Hexagonal LaYAu2O4 from first principles

LaYAu2O4 was derived from YAgO2 (P63/mmc) by replacing Ag by Au, then making a 2 + 2 superlattice of Y and La (0001) planes.

r2SCAN: meta-GGA DFT (VASP), gave the structure
mBJ: DFT with a model potential (VASP), at the r2SCAN geometry
PBEsol: plane-wave DFT (VASP), relaxed for itself
MACE-MPA-0: machine-learned potential, relaxed for itself

Computing times, on virtual CPUs of a shared Intel Xeon server
Method | k-points | One run
r2SCAN (VASP) | 8×8×1 | 6.4 min on 2 CPUs
PBEsol (VASP) | 8×8×1 | 6.5 min on 1 CPU
mBJ (VASP) | 8×8×1 | 11 min on 2 CPUs
MACE-MPA-0 | n/a | under 1 s on 1 CPU
One run is the wall time to compute the 16-atom cell from scratch, at fixed geometry with those k-points, plus any analysis of its bands, orbitals and charges, which differs between methods.

Hexagonal, P-6m2 (No. 187), with a = 3.720 Å, c = 23.994 Å
O 2h (1/3, 2/3, 0.0838), 2h (1/3, 2/3, 0.4160), 2i (2/3, 1/3, 0.1724), 2i (2/3, 1/3, 0.3401)
La 2g (0, 0, 0.1281)
Y 2g (0, 0, 0.3780)
Au 1c (1/3, 2/3, 0), 1d (1/3, 2/3, 1/2), 2i (2/3, 1/3, 0.2562)

La has 6 O at 2.40 Å; Y has 6 O at 2.33 Å.

Property | r2SCAN | mBJ | PBEsol | MACE-MPA-0
Band gap (eV) | 3.06 | 3.34 | 2.56 | n/a
Formation energy (eV/atom) | −2.425 | n/a | −2.236 | −2.330
Volume per atom (Å³) | 17.97 | n/a | 17.58 | 18.29
Bulk modulus (GPa) | n/a | n/a | n/a | 105
Harmonic-mean electron mass (m_e) | 0.539 | 0.693 | 0.499 | n/a

In r2SCAN the gap is indirect; the valence edge is mainly O p and Au d; the conduction edge is mainly Y d, Au p and O p.

At 0 K, MACE-MPA-0 finds no imaginary vibration in a supercell of 64 atoms.